Crystal record: Ta2NiAl3 (P63/mmc)

The starting structure is a calculated one from the Alexandria database (agm002328451).

Structure relaxed by r2SCAN in our DFT code. Relaxed separately: the hybrid HSE06 (our DFT code) and PBEsol (our DFT code).

Computing times, on virtual CPUs of a shared AMD EPYC server
Method | k-points | One run
r2SCAN (our DFT code) | 7×7×4 | 31 s on 1 CPU
PBEsol (our DFT code) | 7×7×4 | 21 s on 1 CPU
mBEEF (VASP) | 7×7×4 | not given
r2SCAN+rVV10 (our DFT code) | 7×7×4 | 20 s on 1 CPU
HSE06 (our DFT code) | 7×7×4 | 41 s on 6 CPUs
HSEsol+SOC (our DFT code) | 7×7×4 | 2.9 min on 16 CPUs
PBEsol+DMFT (w2dynamics) | 8×8×4 | not given
One run is the wall time to compute the 12-atom cell from scratch, at fixed geometry with those k-points, plus any analysis of its bands, orbitals and charges, which differs between methods. DMFT's k-points and times are for primitive cells, which can have fewer atoms, and one run covers its bands and all the iterations of its loop.

The properties listed below are for a state with no moment on Ni. The resistivity is only the part that phonons cause in a perfect, ordered crystal, by the Boltzmann equation with harmonic phonons and no thermal expansion. In tests, half of 74 compounds measured 1.1 to 2 times r2SCAN's value, or 1.2 to 2.1 times PBEsol's, in part from their defects. A quarter measured more, carbides often several times as much, and a few about a third less than was computed. Spin-orbit coupling is left out, and can matter with Ta: in tests with Ta, W, Re, Ir and Pt, leaving it out put the resistivity 4 to 36% low. The mean over directions is the inverse of the mean conductivity, and is near a polycrystal's value. HSE06 tends to make a metal's bands too wide and its moments too large, so a GGA is often nearer to measurement.

Hexagonal, P63/mmc (No. 194), with a = 5.087 Å, c = 7.807 Å
Al 6h (0.3353, 0.1676, 1/4)
Ni 2a (0, 0, 0)
Ta 4f (1/3, 2/3, 0.068)

At 0 K, r2SCAN finds no imaginary vibration in a supercell of 96 atoms.

Property | Method and value
Formation energy (eV/atom) | r2SCAN gives −0.533, HSE06 gives −0.547, PBEsol gives −0.474
Volume per atom (Å³) | r2SCAN gives 14.58, HSE06 gives 14.59, PBEsol gives 14.45
Resistivity from phonons at 300 K (mean over directions), in μΩ cm | r2SCAN gives 17.8, PBEsol gives 16.9
Bulk modulus (GPa) | HSE06 gives 181, PBEsol gives 180

It has no band gap in r2SCAN, and the states at the Fermi level are mainly Ta d and Ni d. It has none in HSE06 or HSEsol+SOC either. The force field EAM disagrees on the volume per atom, giving 15.95 Å³. Dynamical mean-field theory (PBEsol+DMFT in w2dynamics; U = 8.5 eV and J = 0.93 eV on Ni d) describes the paramagnet at 600 K. Such results depend on U and J. The paramagnet is a Fermi liquid. It has a mass enhancement of 1.1 and no large unscreened d moment.